Hf2MoSiC4 (P3m1)

Hf2MoSiC4 was modelled from Hf2MoSiC4 (P3m1; itself made from SiC by substitution) by rearranging the Mo and Hf atoms into a pattern of space group P3m1.

Method
The geometry is from r2SCAN (VASP, 520 eV cutoff) under symmetry constraints. Single-point runs followed with the hybrid HSE06 (VASP). Values from PBEsol (Quantum ESPRESSO) follow a separate relaxation.

Computing times, on virtual CPUs of a shared AMD EPYC server
Method | k-points | One run
r2SCAN (VASP) | 10×10×1 | not given
r2SCAN (GPAW) | 10×10×1 | 7 min on 8 CPUs
PBEsol (Quantum ESPRESSO) | 10×10×1 | not given
HSE06 (VASP) | 10×10×1 | not given
One run is the wall time to compute the 16-atom cell from scratch, at fixed geometry with those k-points, plus any analysis of its bands, orbitals and charges, which differs between methods. HSE06 (VASP) takes its exact exchange from every second k-point along each axis.

The formation energy's elemental references include diamond-cubic C. HSE06 tends to make a metal's bands too wide and its moments too large, so a GGA is often nearer to measurement. The density of states is a broadened average over interpolated bands, and can be 20% or more from the value at the Fermi level itself.

Structure
The crystal is trigonal (P3m1). Its primitive cell in extended XYZ format, in Å:
16
Lattice="3.3559 0 0 -1.6779 2.9063 0 0 0 22.4333" pbc="T T T"
C 1.678 0.969 8.247
C 1.678 0.969 19.408
C 0 1.938 2.713
C 0 1.938 14.285
C 0 0 5.779
C 0 0 16.934
C 0 0 0.049
C 0 0 11.268
Si 0 0 7.676
Si 0 0 18.88
Mo 0 0 2.028
Mo 0 1.938 16.196
Hf 0 0 13.41
Hf 1.678 0.969 10.463
Hf 1.678 0.969 21.641
Hf 0 1.938 4.924

Stability
At 0 K, the machine-learned potential PET-MAD-S 1.6 finds no imaginary vibration in a supercell of 64 atoms. In r2SCAN another ordering, of space group P3m1, lies 7 meV/atom lower.

Properties
Property | r2SCAN | HSE06 | PBEsol
Formation energy (eV/atom) | −0.089 | n/a | 0.065
Volume per atom (Å³) | 13.67 | n/a | 13.48
Density of states within 0.4 eV of E_F (states/eV per atom) | 0.32 | 0.22 | 0.35

It has no band gap in r2SCAN, and the states at the Fermi level are mainly Mo d and Hf d. It has none in HSE06 either.